Relaxed structures: In2GaAlP4

Hydrostatic pressure was applied to In2GaAlP4. The atoms and the lattice relaxed at each pressure.

In2GaAlP4 (P3m1), relaxed in HSE06 (our DFT code):
{"group": "P3m1", "cell": {"a": 4.009, "c": 13.23}, "sites": [["Al", "1a", 0, 0, 0.743], ["Ga", "1c", "2/3", "1/3", 0.5078], ["In", "1a", 0, 0, 0.2579], ["In", "1c", "2/3", "1/3", 0.994], ["P", "1a", 0, 0, 0.4512], ["P", "1a", 0, 0, 0.9219], ["P", "1c", "2/3", "1/3", 0.186], ["P", "1c", "2/3", "1/3", 0.6881]]}

In2GaAlP4 (P3m1), relaxed in GAM (VASP):
{"group": "P3m1", "cell": {"a": 4.031, "c": 13.304}, "sites": [["Al", "1a", 0, 0, 0.7443], ["Ga", "1c", "2/3", "1/3", 0.5089], ["In", "1a", 0, 0, 0.2567], ["In", "1c", "2/3", "1/3", 0.9929], ["P", "1a", 0, 0, 0.4506], ["P", "1a", 0, 0, 0.9217], ["P", "1c", "2/3", "1/3", 0.1853], ["P", "1c", "2/3", "1/3", 0.6896]]}

In2GaAlP4 (P3m1), relaxed in PBEsol+SOC (our DFT code):
{"group": "P3m1", "cell": {"a": 3.992, "c": 13.187}, "sites": [["Al", "1a", 0, 0, 0.7427], ["Ga", "1c", "2/3", "1/3", 0.5076], ["In", "1a", 0, 0, 0.2583], ["In", "1c", "2/3", "1/3", 0.9944], ["P", "1a", 0, 0, 0.4514], ["P", "1a", 0, 0, 0.9219], ["P", "1c", "2/3", "1/3", 0.1861], ["P", "1c", "2/3", "1/3", 0.6876]]}

In2GaAlP4 (P3m1), relaxed in r2SCAN+rVV10 (VASP):
{"group": "P3m1", "cell": {"a": 3.992, "c": 13.208}, "sites": [["Al", "1a", 0, 0, 0.7429], ["Ga", "1c", "2/3", "1/3", 0.5077], ["In", "1a", 0, 0, 0.2584], ["In", "1c", "2/3", "1/3", 0.9944], ["P", "1a", 0, 0, 0.4514], ["P", "1a", 0, 0, 0.9215], ["P", "1c", "2/3", "1/3", 0.186], ["P", "1c", "2/3", "1/3", 0.6877]]}

In2GaAlP4 (P3m1), relaxed in optB88-vdW (CP2K):
{"group": "P3m1", "cell": {"a": 4.047, "c": 13.407}, "sites": [["Al", "1a", 0, 0, 0.743], ["Ga", "1c", "2/3", "1/3", 0.5094], ["In", "1a", 0, 0, 0.2583], ["In", "1c", "2/3", "1/3", 0.9933], ["P", "1a", 0, 0, 0.4517], ["P", "1a", 0, 0, 0.9201], ["P", "1c", "2/3", "1/3", 0.1852], ["P", "1c", "2/3", "1/3", 0.6891]]}

In2GaAlP4 (P3m1), at 2 GPa, relaxed in HSE06 (our DFT code):
{"group": "P3m1", "cell": {"a": 3.974, "c": 13.133}, "sites": [["Al", "1a", 0, 0, 0.7428], ["Ga", "1c", "2/3", "1/3", 0.5078], ["In", "1a", 0, 0, 0.2584], ["In", "1c", "2/3", "1/3", 0.9942], ["P", "1a", 0, 0, 0.4514], ["P", "1a", 0, 0, 0.9216], ["P", "1c", "2/3", "1/3", 0.1859], ["P", "1c", "2/3", "1/3", 0.688]]}

In2GaAlP4 (P3m1), at 2 GPa, relaxed in PBEsol (VASP):
{"group": "P3m1", "cell": {"a": 3.957, "c": 13.09}, "sites": [["Al", "1a", 0, 0, 0.7423], ["Ga", "1c", "2/3", "1/3", 0.5075], ["In", "1a", 0, 0, 0.2588], ["In", "1c", "2/3", "1/3", 0.9946], ["P", "1a", 0, 0, 0.4517], ["P", "1a", 0, 0, 0.9215], ["P", "1c", "2/3", "1/3", 0.186], ["P", "1c", "2/3", "1/3", 0.6875]]}

In2GaAlP4 (P3m1), at 2 GPa, relaxed in r2SCAN (our DFT code):
{"group": "P3m1", "cell": {"a": 3.972, "c": 13.152}, "sites": [["Al", "1a", 0, 0, 0.7426], ["Ga", "1c", "2/3", "1/3", 0.508], ["In", "1a", 0, 0, 0.2588], ["In", "1c", "2/3", "1/3", 0.9944], ["P", "1a", 0, 0, 0.4516], ["P", "1a", 0, 0, 0.9212], ["P", "1c", "2/3", "1/3", 0.1859], ["P", "1c", "2/3", "1/3", 0.6876]]}

In2GaAlP4 (P3m1), at 2 GPa, relaxed in GAM (VASP):
{"group": "P3m1", "cell": {"a": 3.993, "c": 13.191}, "sites": [["Al", "1a", 0, 0, 0.7439], ["Ga", "1c", "2/3", "1/3", 0.5089], ["In", "1a", 0, 0, 0.2571], ["In", "1c", "2/3", "1/3", 0.9932], ["P", "1a", 0, 0, 0.4508], ["P", "1a", 0, 0, 0.9214], ["P", "1c", "2/3", "1/3", 0.1852], ["P", "1c", "2/3", "1/3", 0.6895]]}

In2GaAlP4 (P3m1), at 2 GPa, relaxed in PBEsol+SOC (our DFT code):
{"group": "P3m1", "cell": {"a": 3.957, "c": 13.088}, "sites": [["Al", "1a", 0, 0, 0.7424], ["Ga", "1c", "2/3", "1/3", 0.5075], ["In", "1a", 0, 0, 0.2588], ["In", "1c", "2/3", "1/3", 0.9946], ["P", "1a", 0, 0, 0.4516], ["P", "1a", 0, 0, 0.9215], ["P", "1c", "2/3", "1/3", 0.186], ["P", "1c", "2/3", "1/3", 0.6875]]}

In2GaAlP4 (P3m1), at 2 GPa, relaxed in r2SCAN+rVV10 (VASP):
{"group": "P3m1", "cell": {"a": 3.958, "c": 13.114}, "sites": [["Al", "1a", 0, 0, 0.7427], ["Ga", "1c", "2/3", "1/3", 0.5077], ["In", "1a", 0, 0, 0.2589], ["In", "1c", "2/3", "1/3", 0.9946], ["P", "1a", 0, 0, 0.4516], ["P", "1a", 0, 0, 0.9212], ["P", "1c", "2/3", "1/3", 0.1859], ["P", "1c", "2/3", "1/3", 0.6875]]}

In2GaAlP4 (P3m1), at 2 GPa, relaxed in optB88-vdW (CP2K):
{"group": "P3m1", "cell": {"a": 4.007, "c": 13.293}, "sites": [["Al", "1a", 0, 0, 0.7427], ["Ga", "1c", "2/3", "1/3", 0.5091], ["In", "1a", 0, 0, 0.2588], ["In", "1c", "2/3", "1/3", 0.9937], ["P", "1a", 0, 0, 0.4518], ["P", "1a", 0, 0, 0.9198], ["P", "1c", "2/3", "1/3", 0.1852], ["P", "1c", "2/3", "1/3", 0.6889]]}

In2GaAlP4 (P3m1), at 4 GPa, relaxed in HSE06 (our DFT code):
{"group": "P3m1", "cell": {"a": 3.943, "c": 13.047}, "sites": [["Al", "1a", 0, 0, 0.7425], ["Ga", "1c", "2/3", "1/3", 0.5077], ["In", "1a", 0, 0, 0.2588], ["In", "1c", "2/3", "1/3", 0.9944], ["P", "1a", 0, 0, 0.4516], ["P", "1a", 0, 0, 0.9213], ["P", "1c", "2/3", "1/3", 0.1859], ["P", "1c", "2/3", "1/3", 0.6879]]}

In2GaAlP4 (P3m1), at 4 GPa, relaxed in PBEsol (VASP):
{"group": "P3m1", "cell": {"a": 3.925, "c": 13.002}, "sites": [["Al", "1a", 0, 0, 0.7421], ["Ga", "1c", "2/3", "1/3", 0.5075], ["In", "1a", 0, 0, 0.2593], ["In", "1c", "2/3", "1/3", 0.9948], ["P", "1a", 0, 0, 0.4519], ["P", "1a", 0, 0, 0.9211], ["P", "1c", "2/3", "1/3", 0.1859], ["P", "1c", "2/3", "1/3", 0.6874]]}

In2GaAlP4 (P3m1), at 4 GPa, relaxed in r2SCAN (our DFT code):
{"group": "P3m1", "cell": {"a": 3.94, "c": 13.066}, "sites": [["Al", "1a", 0, 0, 0.7424], ["Ga", "1c", "2/3", "1/3", 0.5079], ["In", "1a", 0, 0, 0.2592], ["In", "1c", "2/3", "1/3", 0.9946], ["P", "1a", 0, 0, 0.4518], ["P", "1a", 0, 0, 0.9208], ["P", "1c", "2/3", "1/3", 0.1858], ["P", "1c", "2/3", "1/3", 0.6875]]}

In2GaAlP4 (P3m1), at 4 GPa, relaxed in GAM (VASP):
{"group": "P3m1", "cell": {"a": 3.959, "c": 13.092}, "sites": [["Al", "1a", 0, 0, 0.7435], ["Ga", "1c", "2/3", "1/3", 0.5089], ["In", "1a", 0, 0, 0.2576], ["In", "1c", "2/3", "1/3", 0.9934], ["P", "1a", 0, 0, 0.4509], ["P", "1a", 0, 0, 0.9211], ["P", "1c", "2/3", "1/3", 0.1852], ["P", "1c", "2/3", "1/3", 0.6894]]}

In2GaAlP4 (P3m1), at 4 GPa, relaxed in PBEsol+SOC (our DFT code):
{"group": "P3m1", "cell": {"a": 3.925, "c": 13.001}, "sites": [["Al", "1a", 0, 0, 0.7421], ["Ga", "1c", "2/3", "1/3", 0.5075], ["In", "1a", 0, 0, 0.2593], ["In", "1c", "2/3", "1/3", 0.9948], ["P", "1a", 0, 0, 0.4518], ["P", "1a", 0, 0, 0.9212], ["P", "1c", "2/3", "1/3", 0.1859], ["P", "1c", "2/3", "1/3", 0.6874]]}

In2GaAlP4 (P3m1), at 4 GPa, relaxed in r2SCAN+rVV10 (VASP):
{"group": "P3m1", "cell": {"a": 3.927, "c": 13.033}, "sites": [["Al", "1a", 0, 0, 0.7424], ["Ga", "1c", "2/3", "1/3", 0.5078], ["In", "1a", 0, 0, 0.2593], ["In", "1c", "2/3", "1/3", 0.9948], ["P", "1a", 0, 0, 0.4517], ["P", "1a", 0, 0, 0.9208], ["P", "1c", "2/3", "1/3", 0.1857], ["P", "1c", "2/3", "1/3", 0.6875]]}

In2GaAlP4 (P3m1), at 4 GPa, relaxed in optB88-vdW (CP2K):
{"group": "P3m1", "cell": {"a": 3.972, "c": 13.197}, "sites": [["Al", "1a", 0, 0, 0.7423], ["Ga", "1c", "2/3", "1/3", 0.5091], ["In", "1a", 0, 0, 0.2593], ["In", "1c", "2/3", "1/3", 0.9939], ["P", "1a", 0, 0, 0.452], ["P", "1a", 0, 0, 0.9194], ["P", "1c", "2/3", "1/3", 0.1851], ["P", "1c", "2/3", "1/3", 0.6888]]}

In2GaAlP4 (P3m1), at 6 GPa, relaxed in HSE06 (our DFT code):
{"group": "P3m1", "cell": {"a": 3.915, "c": 12.969}, "sites": [["Al", "1a", 0, 0, 0.7423], ["Ga", "1c", "2/3", "1/3", 0.5077], ["In", "1a", 0, 0, 0.2592], ["In", "1c", "2/3", "1/3", 0.9946], ["P", "1a", 0, 0, 0.4517], ["P", "1a", 0, 0, 0.9209], ["P", "1c", "2/3", "1/3", 0.1858], ["P", "1c", "2/3", "1/3", 0.6878]]}

In2GaAlP4 (P3m1), at 6 GPa, relaxed in PBEsol (VASP):
{"group": "P3m1", "cell": {"a": 3.896, "c": 12.924}, "sites": [["Al", "1a", 0, 0, 0.7418], ["Ga", "1c", "2/3", "1/3", 0.5075], ["In", "1a", 0, 0, 0.2597], ["In", "1c", "2/3", "1/3", 0.995], ["P", "1a", 0, 0, 0.4521], ["P", "1a", 0, 0, 0.9208], ["P", "1c", "2/3", "1/3", 0.1858], ["P", "1c", "2/3", "1/3", 0.6872]]}

In2GaAlP4 (P3m1), at 6 GPa, relaxed in r2SCAN (our DFT code):
{"group": "P3m1", "cell": {"a": 3.911, "c": 12.988}, "sites": [["Al", "1a", 0, 0, 0.7422], ["Ga", "1c", "2/3", "1/3", 0.5079], ["In", "1a", 0, 0, 0.2596], ["In", "1c", "2/3", "1/3", 0.9948], ["P", "1a", 0, 0, 0.452], ["P", "1a", 0, 0, 0.9205], ["P", "1c", "2/3", "1/3", 0.1857], ["P", "1c", "2/3", "1/3", 0.6874]]}

In2GaAlP4 (P3m1), at 6 GPa, relaxed in GAM (VASP):
{"group": "P3m1", "cell": {"a": 3.929, "c": 13.005}, "sites": [["Al", "1a", 0, 0, 0.7432], ["Ga", "1c", "2/3", "1/3", 0.5088], ["In", "1a", 0, 0, 0.2581], ["In", "1c", "2/3", "1/3", 0.9936], ["P", "1a", 0, 0, 0.4511], ["P", "1a", 0, 0, 0.9208], ["P", "1c", "2/3", "1/3", 0.1851], ["P", "1c", "2/3", "1/3", 0.6893]]}

In2GaAlP4 (P3m1), at 6 GPa, relaxed in PBEsol+SOC (our DFT code):
{"group": "P3m1", "cell": {"a": 3.896, "c": 12.923}, "sites": [["Al", "1a", 0, 0, 0.7419], ["Ga", "1c", "2/3", "1/3", 0.5075], ["In", "1a", 0, 0, 0.2597], ["In", "1c", "2/3", "1/3", 0.995], ["P", "1a", 0, 0, 0.452], ["P", "1a", 0, 0, 0.9208], ["P", "1c", "2/3", "1/3", 0.1858], ["P", "1c", "2/3", "1/3", 0.6873]]}

In2GaAlP4 (P3m1), at 6 GPa, relaxed in r2SCAN+rVV10 (VASP):
{"group": "P3m1", "cell": {"a": 3.899, "c": 12.958}, "sites": [["Al", "1a", 0, 0, 0.7422], ["Ga", "1c", "2/3", "1/3", 0.5078], ["In", "1a", 0, 0, 0.2597], ["In", "1c", "2/3", "1/3", 0.995], ["P", "1a", 0, 0, 0.4519], ["P", "1a", 0, 0, 0.9204], ["P", "1c", "2/3", "1/3", 0.1856], ["P", "1c", "2/3", "1/3", 0.6874]]}

In2GaAlP4 (P3m1), at 6 GPa, relaxed in optB88-vdW (CP2K):
{"group": "P3m1", "cell": {"a": 3.94, "c": 13.11}, "sites": [["Al", "1a", 0, 0, 0.7421], ["Ga", "1c", "2/3", "1/3", 0.509], ["In", "1a", 0, 0, 0.2598], ["In", "1c", "2/3", "1/3", 0.9942], ["P", "1a", 0, 0, 0.4522], ["P", "1a", 0, 0, 0.9191], ["P", "1c", "2/3", "1/3", 0.185], ["P", "1c", "2/3", "1/3", 0.6886]]}

In2GaAlP4 (P3m1), at 8 GPa, relaxed in HSE06 (our DFT code):
{"group": "P3m1", "cell": {"a": 3.888, "c": 12.899}, "sites": [["Al", "1a", 0, 0, 0.742], ["Ga", "1c", "2/3", "1/3", 0.5077], ["In", "1a", 0, 0, 0.2596], ["In", "1c", "2/3", "1/3", 0.9947], ["P", "1a", 0, 0, 0.4519], ["P", "1a", 0, 0, 0.9206], ["P", "1c", "2/3", "1/3", 0.1857], ["P", "1c", "2/3", "1/3", 0.6877]]}

In2GaAlP4 (P3m1), at 8 GPa, relaxed in PBEsol (VASP):
{"group": "P3m1", "cell": {"a": 3.869, "c": 12.854}, "sites": [["Al", "1a", 0, 0, 0.7416], ["Ga", "1c", "2/3", "1/3", 0.5074], ["In", "1a", 0, 0, 0.2602], ["In", "1c", "2/3", "1/3", 0.9952], ["P", "1a", 0, 0, 0.4522], ["P", "1a", 0, 0, 0.9204], ["P", "1c", "2/3", "1/3", 0.1857], ["P", "1c", "2/3", "1/3", 0.6871]]}

In2GaAlP4 (P3m1), at 8 GPa, relaxed in r2SCAN (our DFT code):
{"group": "P3m1", "cell": {"a": 3.885, "c": 12.918}, "sites": [["Al", "1a", 0, 0, 0.7419], ["Ga", "1c", "2/3", "1/3", 0.5079], ["In", "1a", 0, 0, 0.26], ["In", "1c", "2/3", "1/3", 0.995], ["P", "1a", 0, 0, 0.4522], ["P", "1a", 0, 0, 0.9202], ["P", "1c", "2/3", "1/3", 0.1856], ["P", "1c", "2/3", "1/3", 0.6873]]}

In2GaAlP4 (P3m1), at 8 GPa, relaxed in GAM (VASP):
{"group": "P3m1", "cell": {"a": 3.901, "c": 12.927}, "sites": [["Al", "1a", 0, 0, 0.7429], ["Ga", "1c", "2/3", "1/3", 0.5087], ["In", "1a", 0, 0, 0.2585], ["In", "1c", "2/3", "1/3", 0.9938], ["P", "1a", 0, 0, 0.4513], ["P", "1a", 0, 0, 0.9205], ["P", "1c", "2/3", "1/3", 0.1851], ["P", "1c", "2/3", "1/3", 0.6892]]}

In2GaAlP4 (P3m1), at 8 GPa, relaxed in PBEsol+SOC (our DFT code):
{"group": "P3m1", "cell": {"a": 3.869, "c": 12.853}, "sites": [["Al", "1a", 0, 0, 0.7416], ["Ga", "1c", "2/3", "1/3", 0.5075], ["In", "1a", 0, 0, 0.2602], ["In", "1c", "2/3", "1/3", 0.9952], ["P", "1a", 0, 0, 0.4522], ["P", "1a", 0, 0, 0.9204], ["P", "1c", "2/3", "1/3", 0.1857], ["P", "1c", "2/3", "1/3", 0.6872]]}

In2GaAlP4 (P3m1), at 8 GPa, relaxed in r2SCAN+rVV10 (VASP):
{"group": "P3m1", "cell": {"a": 3.873, "c": 12.89}, "sites": [["Al", "1a", 0, 0, 0.742], ["Ga", "1c", "2/3", "1/3", 0.5077], ["In", "1a", 0, 0, 0.2601], ["In", "1c", "2/3", "1/3", 0.9952], ["P", "1a", 0, 0, 0.452], ["P", "1a", 0, 0, 0.9201], ["P", "1c", "2/3", "1/3", 0.1855], ["P", "1c", "2/3", "1/3", 0.6872]]}

In2GaAlP4 (P3m1), at 8 GPa, relaxed in optB88-vdW (CP2K):
{"group": "P3m1", "cell": {"a": 3.912, "c": 13.025}, "sites": [["Al", "1a", 0, 0, 0.742], ["Ga", "1c", "2/3", "1/3", 0.508], ["In", "1a", 0, 0, 0.2604], ["In", "1c", "2/3", "1/3", 0.9947], ["P", "1a", 0, 0, 0.4523], ["P", "1a", 0, 0, 0.9191], ["P", "1c", "2/3", "1/3", 0.1854], ["P", "1c", "2/3", "1/3", 0.6882]]}
